Relaxed structures: KAgCdSe2

In KAgCdSe2, one Se atom in 12 was replaced by S, Cl or Bi. All runs used one cell of 30 atoms, in which the atoms and the lattice relaxed.

KAgCdSe2 (P-1), relaxed in HSE06:
{"group": "P-1", "cell": {"a": 5.937, "b": 7.15, "c": 7.383, "alpha": 104.56, "beta": 90.01, "gamma": 90.1}, "sites": [["Ag", "1f", 0.5, 0, 0.5], ["Ag", "1h", 0.5, 0.5, 0.5], ["Cd", "2i", 0.0006, 0.7501, 0.5001], ["K", "2i", 0.2804, 0.7499, 0.9998], ["Se", "2i", 0.1965, 0.44, 0.2648], ["Se", "2i", 0.1969, 0.0607, 0.7353]]}

KAgCdSe2 (P-1), relaxed in r2SCAN:
{"group": "P-1", "cell": {"a": 5.725, "b": 7.13, "c": 7.396, "alpha": 75.14, "beta": 89.98, "gamma": 89.9}, "sites": [["Ag", "1f", 0.5, 0, 0.5], ["Ag", "1h", 0.5, 0.5, 0.5], ["Cd", "2i", 0.0011, 0.2499, 0.5001], ["K", "2i", 0.2906, 0.2501, 0.9996], ["Se", "2i", 0.195, 0.9358, 0.7421], ["Se", "2i", 0.195, 0.5635, 0.2579]]}

S substituting for Se in KAgCdSe2 (P-1), 1 in 12, relaxed in HSE06:
30
Lattice="-1.8326 5.9216 6.8722 -7.3551 -5.9205 -0.0274 5.5542 -5.9602 6.9381" pbc="T T T"
Ag -3.689 -2.964 0.008
Cd -4.142 -5.921 1.725
Se 1.133 -1.162 3.059
Ag -4.57 -2.957 3.41
Ag 2.748 -2.965 3.528
Se -2.956 -4.758 3.866
Se -2.972 1.178 3.867
Cd -5.061 -0.016 5.143
K -1.38 4.273 5.135
K -1.362 -7.596 5.159
Cd -5.052 -5.904 5.179
K -1.327 -1.577 5.235
Se -7.143 1.159 6.436
Se 0.25 -4.792 6.488
S 0.328 1.1 6.536
Ag -5.536 -3.028 6.868
Ag 1.884 -2.99 6.878
Se -3.855 -7.11 7.305
Se 3.502 -7.125 7.339
Se -3.927 -1.213 7.289
K -2.233 1.625 8.546
K -2.267 -10.219 8.617
Cd 1.423 -5.945 8.64
K -2.278 -4.295 8.599
Cd 1.406 -0.019 8.612
Se -0.662 -7.134 9.923
Se -0.679 -1.204 9.892
Ag 0.957 -2.991 10.337
Se -4.799 -4.767 10.74
Cd 0.49 -0.052 12.058

S substituting for Se in KAgCdSe2 (P-1), 1 in 12, relaxed in PBEsol:
30
Lattice="-1.8492 5.6422 6.7369 -7.2726 -5.655 0.0249 5.4181 -5.6612 6.7365" pbc="T T T"
Ag -3.644 -2.837 0.016
Se -1.953 -1.136 0.485
Cd -4.134 -5.567 1.733
Ag -4.442 -2.76 3.005
Se 1.04 -1.066 2.964
Ag -4.563 -8.469 3.384
Se -2.913 -4.457 3.888
Se -2.901 1.084 3.873
K -1.411 -7.288 5
Cd -5.061 -5.517 5.113
Cd -5.05 -0.108 5.068
K -1.334 3.915 5.092
K -1.352 -1.556 5.185
Se 0.161 -4.564 6.252
Ag 1.919 -2.855 6.302
S 0.19 1.101 6.387
Ag -5.609 -2.865 7.069
Se -3.825 -6.794 7.173
Se -3.897 -1.133 7.254
K -2.357 -9.65 8.412
Cd 1.333 -5.577 8.426
K -2.318 -4.054 8.378
Cd 1.32 -0.107 8.402
K -2.267 1.611 8.458
Se -0.823 -6.763 9.625
Se -0.8 -1.201 9.612
Ag 0.739 -2.897 10.487
Se -4.761 -4.582 10.555
Cd 0.423 -0.098 11.776
Se -1.761 -4.559 13.008

S substituting for Se in KAgCdSe2 (P-1), 1 in 12, relaxed in r2SCAN:
30
Lattice="-1.8384 5.7006 6.8541 -7.3797 -5.7141 -0.0152 5.5364 -5.7213 6.8961" pbc="T T T"
Ag -3.704 -2.86 0.027
Se -2.008 -1.123 0.436
Cd -4.169 -5.693 1.732
Se 1.088 -1.089 3.035
Ag -4.561 -2.828 3.274
Ag 2.727 -2.856 3.557
Se -2.931 -4.565 3.88
Se -2.933 1.104 3.892
K -1.394 -7.381 5.117
Cd -5.086 -0.04 5.138
Cd -5.092 -5.623 5.162
K -1.342 -1.589 5.231
K -1.343 3.996 5.169
Se 0.19 -4.626 6.423
S 0.254 1.087 6.498
Ag 1.908 -2.881 6.68
Ag -5.585 -2.907 6.933
Se -3.857 -6.842 7.275
Se -3.907 -1.153 7.308
K -2.254 1.634 8.543
K -2.326 -9.762 8.577
Cd 1.397 -5.684 8.601
K -2.31 -4.084 8.555
Cd 1.383 -0.045 8.566
Se -0.751 -1.161 9.823
Se -0.754 -6.83 9.856
Ag 0.894 -2.886 10.427
Se -4.795 -4.63 10.711
Cd 0.476 -0.072 12.004
Se -1.682 -4.617 13.3

Bi substituting for Se in KAgCdSe2 (P-1), 1 in 12, spin-polarized, relaxed in HSE06:
30
Lattice="-1.8545 6.0372 7.0708 -7.3637 -5.9144 -0.1064 5.556 -5.8529 6.9351" pbc="T T T"
Se -1.977 -1.156 0.415
Se 1.13 -1.22 2.896
Se -3.111 -4.591 3.646
Se -2.931 1.206 3.872
Ag -5.406 -3.323 4.414
Cd -4.889 -6.13 4.908
K -1.621 -1.889 4.962
K -1.314 -7.337 5.093
Cd 2.403 -5.781 5.239
Cd -5.024 0.044 5.195
Bi 0.088 1.161 6.249
Se 0.296 -4.675 6.558
Ag 1.776 -2.779 7.097
Se -3.961 -6.858 7.294
Ag -5.585 -2.911 7.306
Se -3.892 -1.045 7.398
K -2.19 -10.051 8.568
Cd -6.004 0.224 8.59
Cd 1.481 -5.949 8.686
K -2.118 -4.138 8.826
Cd 1.447 0.377 8.819
K -2.37 1.743 8.801
Se -0.553 -7.062 10.001
Se -0.547 -0.924 10.133
Ag -6.368 -2.798 10.277
Ag 1.042 -2.788 10.455
Se -4.698 -4.49 10.919
K -3.166 -7.191 12.044
Se -1.55 -4.499 13.349
Ag 0.114 -2.736 13.798

Bi substituting for Se in KAgCdSe2 (P-1), 1 in 12, spin-polarized, relaxed in PBEsol:
30
Lattice="-1.8764 5.7788 6.899 -7.2517 -5.688 -0.0281 5.394 -5.6196 6.721" pbc="T T T"
Se -1.869 -1.128 0.43
Se 0.942 -1.17 2.766
Se -3.127 -4.478 3.644
Se -2.785 1.145 3.862
Ag -5.375 -3.251 4.416
Cd -4.896 -6.04 4.914
K -1.655 -1.907 4.894
K -1.347 -7.071 5.026
Cd 2.292 -5.482 5.094
Cd -4.943 0.009 5.104
Bi -0.037 1.043 6.044
Se 0.188 -4.415 6.381
Ag -5.658 -2.782 7.207
Ag 1.612 -2.577 7.162
Se -3.833 -6.608 7.294
Se -3.848 -1.057 7.302
K -2.244 -9.583 8.308
Cd 1.424 -5.729 8.436
Cd -6.037 0.165 8.411
Cd 1.357 0.376 8.594
K -2.452 1.697 8.58
K -2.181 -3.916 8.662
Se -0.604 -6.827 9.695
Se -0.677 -0.925 9.85
Ag -6.373 -2.662 10.007
Ag 0.955 -2.718 10.18
Se -4.693 -4.257 10.787
K -3.235 -6.997 11.685
Se -1.674 -4.331 12.95
Ag 0.095 -2.638 13.13

Bi substituting for Se in KAgCdSe2 (P-1), 1 in 12, spin-polarized, relaxed in r2SCAN:
30
Lattice="-1.853 5.8277 7.0058 -7.3901 -5.7399 -0.0877 5.5507 -5.6698 6.8883" pbc="T T T"
Se -1.936 -1.142 0.383
Se 1.048 -1.159 2.879
Se -3.14 -4.481 3.668
Se -2.88 1.138 3.844
Ag -5.459 -3.269 4.45
Cd -4.912 -6.042 4.949
K -1.616 -1.886 4.975
K -1.329 -7.154 5.103
Cd -5.019 -0.008 5.138
Cd 2.38 -5.534 5.203
Bi 0.05 1.082 6.214
Se 0.248 -4.492 6.513
Ag 1.736 -2.654 7.222
Se -3.886 -6.675 7.339
Ag -5.631 -2.834 7.286
Se -3.873 -1.031 7.364
K -2.231 -9.703 8.461
Cd -6.05 0.209 8.527
Cd 1.494 -5.816 8.599
K -2.407 1.726 8.74
K -2.146 -3.948 8.784
Cd 1.457 0.365 8.761
Se -0.568 -6.885 9.877
Se -0.598 -0.905 10.047
Ag -6.391 -2.697 10.141
Ag 1.027 -2.731 10.377
Se -4.702 -4.324 10.896
K -3.225 -7.069 11.863
Se -1.6 -4.405 13.21
Ag 0.159 -2.693 13.488
